Pd7PtSn (Fmm2)

This crystal was built from Pd8Sn (I4/mmm) by replacing 12.5% of the Pd by Pt in an ordered pattern.

Method
We optimised the atoms and lattice with plane-wave r2SCAN in VASP, keeping the symmetry. For comparison we relaxed it with PBEsol (VASP), the machine-learned potential SevenNet-l3i5 and optPBE-vdW (VASP).

Computing times, on virtual CPUs of a shared Intel Xeon server
Method | k-points | One run
r2SCAN (VASP) | 9×9×9 | 3.3 min on 8 CPUs
PBEsol (VASP) | 9×9×9 | 4.4 min on 2 CPUs
optPBE-vdW (VASP) | 9×9×9 | 2.6 min on 12 CPUs
SevenNet-l3i5 | n/a | under 1 s on 1 CPU
One run is the wall time to compute the 9-atom cell from scratch, at fixed geometry with those k-points, plus any analysis of its bands, orbitals and charges, which differs between methods.

optPBE-vdW is a nonlocal van der Waals functional whose exchange was fitted to molecular dimers. The density of states is a broadened average over interpolated bands, and can be 20% or more from the value at the Fermi level itself.

Structure
Orthorhombic, Fmm2 (No. 42), with a = 3.987 Å, b = 11.710 Å, c = 11.928 Å
Pt 4a (0, 0, 0.6678)
Pd 4a (0, 0, 0.3321), 8c (0, 0.1670, 0.4998), 8c (0, 0.3330, 0.3331), 8c (0, 0.1670, 0.1671)
Sn 4a (0, 0, 0.9999)

Properties
Property | Method and value
Formation energy (eV/atom) | r2SCAN gives −0.238, PBEsol gives −0.246, SevenNet-l3i5 gives −0.238, optPBE-vdW gives −0.217
Volume per atom (Å³) | r2SCAN gives 15.47, PBEsol gives 15.06, SevenNet-l3i5 gives 16.03, optPBE-vdW gives 16.01
Bulk modulus (GPa) | SevenNet-l3i5 gives 165
Density of states within 0.4 eV of E_F (states/eV per atom) | r2SCAN gives 0.96, PBEsol gives 1.01, optPBE-vdW gives 1.08

It has no band gap in r2SCAN, and the states at the Fermi level are mainly Pd d.

Stability
At 0 K, SevenNet-l3i5 finds no imaginary vibration in a supercell of 72 atoms.